Relaxed structures: Ga5Al2P3Sb4

Biaxial strain was applied to Ga5Al2P3Sb4 in the (0001) plane. Positive strain is tensile. Indices refer to the conventional cell of the ordered crystal (R3m). The atoms and the rest of the lattice relaxed, so that the only stress is the imposed one.

Ga5Al2P3Sb4 (R3m), relaxed in PBEsol (VASP):
{"group": "R3m", "cell": {"a": 4.13, "c": 70.872}, "sites": [["Al", "3a", 0, 0, 0.8622], ["Al", "3a", 0, 0, 0.9988], ["Ga", "3a", 0, 0, 0.144], ["Ga", "3a", 0, 0, 0.2895], ["Ga", "3a", 0, 0, 0.4262], ["Ga", "3a", 0, 0, 0.5716], ["Ga", "3a", 0, 0, 0.7083], ["P", "3a", 0, 0, 0.0323], ["P", "3a", 0, 0, 0.3228], ["P", "3a", 0, 0, 0.8955], ["Sb", "3a", 0, 0, 0.1809], ["Sb", "3a", 0, 0, 0.4633], ["Sb", "3a", 0, 0, 0.6089], ["Sb", "3a", 0, 0, 0.7457]]}

Ga5Al2P3Sb4 (R3m), relaxed in vdW-DF2 (VASP):
{"group": "R3m", "cell": {"a": 4.297, "c": 73.605}, "sites": [["Al", "3a", 0, 0, 0.0011], ["Al", "3a", 0, 0, 0.1379], ["Ga", "3a", 0, 0, 0.2919], ["Ga", "3a", 0, 0, 0.4285], ["Ga", "3a", 0, 0, 0.5737], ["Ga", "3a", 0, 0, 0.7105], ["Ga", "3a", 0, 0, 0.8556], ["P", "3a", 0, 0, 0.1052], ["P", "3a", 0, 0, 0.6772], ["P", "3a", 0, 0, 0.9684], ["Sb", "3a", 0, 0, 0.2542], ["Sb", "3a", 0, 0, 0.391], ["Sb", "3a", 0, 0, 0.5363], ["Sb", "3a", 0, 0, 0.8183]]}

Ga5Al2P3Sb4 (R3m), +1% biaxial strain in the (0001) plane, relaxed in r2SCAN (VASP):
{"group": "R3m", "cell": {"a": 4.184, "c": 70.734}, "sites": [["Al", "3a", 0, 0, 0.0012], ["Al", "3a", 0, 0, 0.1382], ["Ga", "3a", 0, 0, 0.2914], ["Ga", "3a", 0, 0, 0.4285], ["Ga", "3a", 0, 0, 0.5737], ["Ga", "3a", 0, 0, 0.7107], ["Ga", "3a", 0, 0, 0.8562], ["P", "3a", 0, 0, 0.1049], ["P", "3a", 0, 0, 0.6772], ["P", "3a", 0, 0, 0.9677], ["Sb", "3a", 0, 0, 0.2539], ["Sb", "3a", 0, 0, 0.391], ["Sb", "3a", 0, 0, 0.5364], ["Sb", "3a", 0, 0, 0.819]]}

Ga5Al2P3Sb4 (R3m), +1% biaxial strain in the (0001) plane, relaxed in PBEsol (VASP):
{"group": "R3m", "cell": {"a": 4.171, "c": 70.526}, "sites": [["Al", "3a", 0, 0, 0.862], ["Al", "3a", 0, 0, 0.9988], ["Ga", "3a", 0, 0, 0.1438], ["Ga", "3a", 0, 0, 0.2893], ["Ga", "3a", 0, 0, 0.4261], ["Ga", "3a", 0, 0, 0.5715], ["Ga", "3a", 0, 0, 0.7082], ["P", "3a", 0, 0, 0.0324], ["P", "3a", 0, 0, 0.3229], ["P", "3a", 0, 0, 0.8955], ["Sb", "3a", 0, 0, 0.181], ["Sb", "3a", 0, 0, 0.4634], ["Sb", "3a", 0, 0, 0.609], ["Sb", "3a", 0, 0, 0.7459]]}

Ga5Al2P3Sb4 (R3m), +1% biaxial strain in the (0001) plane, relaxed in vdW-DF2 (VASP):
{"group": "R3m", "cell": {"a": 4.34, "c": 73.333}, "sites": [["Al", "3a", 0, 0, 0.8619], ["Al", "3a", 0, 0, 0.9988], ["Ga", "3a", 0, 0, 0.1443], ["Ga", "3a", 0, 0, 0.2894], ["Ga", "3a", 0, 0, 0.4262], ["Ga", "3a", 0, 0, 0.5714], ["Ga", "3a", 0, 0, 0.7081], ["P", "3a", 0, 0, 0.0317], ["P", "3a", 0, 0, 0.3229], ["P", "3a", 0, 0, 0.8947], ["Sb", "3a", 0, 0, 0.1817], ["Sb", "3a", 0, 0, 0.4638], ["Sb", "3a", 0, 0, 0.609], ["Sb", "3a", 0, 0, 0.7459]]}

Ga5Al2P3Sb4 (R3m), +2% biaxial strain in the (0001) plane, relaxed in r2SCAN (VASP):
{"group": "R3m", "cell": {"a": 4.225, "c": 70.429}, "sites": [["Al", "3a", 0, 0, 0.0012], ["Al", "3a", 0, 0, 0.1384], ["Ga", "3a", 0, 0, 0.2915], ["Ga", "3a", 0, 0, 0.4285], ["Ga", "3a", 0, 0, 0.5739], ["Ga", "3a", 0, 0, 0.7108], ["Ga", "3a", 0, 0, 0.8563], ["P", "3a", 0, 0, 0.1048], ["P", "3a", 0, 0, 0.6771], ["P", "3a", 0, 0, 0.9676], ["Sb", "3a", 0, 0, 0.2538], ["Sb", "3a", 0, 0, 0.3909], ["Sb", "3a", 0, 0, 0.5363], ["Sb", "3a", 0, 0, 0.8188]]}

Ga5Al2P3Sb4 (R3m), +2% biaxial strain in the (0001) plane, relaxed in PBEsol (VASP):
{"group": "R3m", "cell": {"a": 4.213, "c": 70.194}, "sites": [["Al", "3a", 0, 0, 0.0013], ["Al", "3a", 0, 0, 0.1381], ["Ga", "3a", 0, 0, 0.2918], ["Ga", "3a", 0, 0, 0.4285], ["Ga", "3a", 0, 0, 0.574], ["Ga", "3a", 0, 0, 0.7108], ["Ga", "3a", 0, 0, 0.8563], ["P", "3a", 0, 0, 0.1045], ["P", "3a", 0, 0, 0.6771], ["P", "3a", 0, 0, 0.9675], ["Sb", "3a", 0, 0, 0.254], ["Sb", "3a", 0, 0, 0.3909], ["Sb", "3a", 0, 0, 0.5365], ["Sb", "3a", 0, 0, 0.8188]]}

Ga5Al2P3Sb4 (R3m), +2% biaxial strain in the (0001) plane, relaxed in vdW-DF2 (VASP):
{"group": "R3m", "cell": {"a": 4.383, "c": 73.071}, "sites": [["Al", "3a", 0, 0, 0.0012], ["Al", "3a", 0, 0, 0.1382], ["Ga", "3a", 0, 0, 0.2919], ["Ga", "3a", 0, 0, 0.4286], ["Ga", "3a", 0, 0, 0.5739], ["Ga", "3a", 0, 0, 0.7107], ["Ga", "3a", 0, 0, 0.8558], ["P", "3a", 0, 0, 0.1053], ["P", "3a", 0, 0, 0.6771], ["P", "3a", 0, 0, 0.9682], ["Sb", "3a", 0, 0, 0.2539], ["Sb", "3a", 0, 0, 0.3909], ["Sb", "3a", 0, 0, 0.5361], ["Sb", "3a", 0, 0, 0.8182]]}

Ga5Al2P3Sb4 (R3m), +3% biaxial strain in the (0001) plane, relaxed in r2SCAN (VASP):
{"group": "R3m", "cell": {"a": 4.267, "c": 70.135}, "sites": [["Al", "3a", 0, 0, 0.8615], ["Al", "3a", 0, 0, 0.9988], ["Ga", "3a", 0, 0, 0.1436], ["Ga", "3a", 0, 0, 0.2891], ["Ga", "3a", 0, 0, 0.426], ["Ga", "3a", 0, 0, 0.5714], ["Ga", "3a", 0, 0, 0.7085], ["P", "3a", 0, 0, 0.0324], ["P", "3a", 0, 0, 0.3229], ["P", "3a", 0, 0, 0.8952], ["Sb", "3a", 0, 0, 0.1813], ["Sb", "3a", 0, 0, 0.4638], ["Sb", "3a", 0, 0, 0.6092], ["Sb", "3a", 0, 0, 0.7464]]}

Ga5Al2P3Sb4 (R3m), +3% biaxial strain in the (0001) plane, relaxed in PBEsol (VASP):
{"group": "R3m", "cell": {"a": 4.254, "c": 69.868}, "sites": [["Al", "3a", 0, 0, 0.8617], ["Al", "3a", 0, 0, 0.9987], ["Ga", "3a", 0, 0, 0.1436], ["Ga", "3a", 0, 0, 0.2891], ["Ga", "3a", 0, 0, 0.4259], ["Ga", "3a", 0, 0, 0.5714], ["Ga", "3a", 0, 0, 0.7082], ["P", "3a", 0, 0, 0.0325], ["P", "3a", 0, 0, 0.323], ["P", "3a", 0, 0, 0.8955], ["Sb", "3a", 0, 0, 0.1813], ["Sb", "3a", 0, 0, 0.4637], ["Sb", "3a", 0, 0, 0.6092], ["Sb", "3a", 0, 0, 0.7462]]}

Ga5Al2P3Sb4 (R3m), +3% biaxial strain in the (0001) plane, relaxed in vdW-DF2 (VASP):
{"group": "R3m", "cell": {"a": 4.425, "c": 72.813}, "sites": [["Al", "3a", 0, 0, 0.8617], ["Al", "3a", 0, 0, 0.9988], ["Ga", "3a", 0, 0, 0.1441], ["Ga", "3a", 0, 0, 0.2892], ["Ga", "3a", 0, 0, 0.4261], ["Ga", "3a", 0, 0, 0.5713], ["Ga", "3a", 0, 0, 0.7081], ["P", "3a", 0, 0, 0.0318], ["P", "3a", 0, 0, 0.3229], ["P", "3a", 0, 0, 0.8947], ["Sb", "3a", 0, 0, 0.1819], ["Sb", "3a", 0, 0, 0.464], ["Sb", "3a", 0, 0, 0.6092], ["Sb", "3a", 0, 0, 0.7462]]}

Ga5Al2P3Sb4 (R3m), +3% biaxial strain in the (0001) plane, other dimensions held, relaxed in r2SCAN (VASP):
{"group": "R3m", "cell": {"a": 4.267, "c": 71.059}, "sites": [["Al", "3a", 0, 0, 0.8616], ["Al", "3a", 0, 0, 0.9989], ["Ga", "3a", 0, 0, 0.1437], ["Ga", "3a", 0, 0, 0.2891], ["Ga", "3a", 0, 0, 0.4262], ["Ga", "3a", 0, 0, 0.5715], ["Ga", "3a", 0, 0, 0.7086], ["P", "3a", 0, 0, 0.0323], ["P", "3a", 0, 0, 0.3228], ["P", "3a", 0, 0, 0.895], ["Sb", "3a", 0, 0, 0.1812], ["Sb", "3a", 0, 0, 0.4637], ["Sb", "3a", 0, 0, 0.6091], ["Sb", "3a", 0, 0, 0.7463]]}

Ga5Al2P3Sb4 (R3m), +3% biaxial strain in the (0001) plane, other dimensions held, relaxed in PBEsol (VASP):
{"group": "R3m", "cell": {"a": 4.254, "c": 70.872}, "sites": [["Al", "3a", 0, 0, 0.8618], ["Al", "3a", 0, 0, 0.9987], ["Ga", "3a", 0, 0, 0.1438], ["Ga", "3a", 0, 0, 0.2892], ["Ga", "3a", 0, 0, 0.4261], ["Ga", "3a", 0, 0, 0.5715], ["Ga", "3a", 0, 0, 0.7083], ["P", "3a", 0, 0, 0.0324], ["P", "3a", 0, 0, 0.3228], ["P", "3a", 0, 0, 0.8954], ["Sb", "3a", 0, 0, 0.1812], ["Sb", "3a", 0, 0, 0.4636], ["Sb", "3a", 0, 0, 0.6091], ["Sb", "3a", 0, 0, 0.7461]]}

Ga5Al2P3Sb4 (R3m), +3% biaxial strain in the (0001) plane, other dimensions held, relaxed in vdW-DF2 (VASP):
{"group": "R3m", "cell": {"a": 4.425, "c": 73.607}, "sites": [["Al", "3a", 0, 0, 0.8618], ["Al", "3a", 0, 0, 0.9989], ["Ga", "3a", 0, 0, 0.1442], ["Ga", "3a", 0, 0, 0.2892], ["Ga", "3a", 0, 0, 0.4261], ["Ga", "3a", 0, 0, 0.5714], ["Ga", "3a", 0, 0, 0.7082], ["P", "3a", 0, 0, 0.0317], ["P", "3a", 0, 0, 0.3228], ["P", "3a", 0, 0, 0.8946], ["Sb", "3a", 0, 0, 0.1819], ["Sb", "3a", 0, 0, 0.4639], ["Sb", "3a", 0, 0, 0.6091], ["Sb", "3a", 0, 0, 0.7461]]}
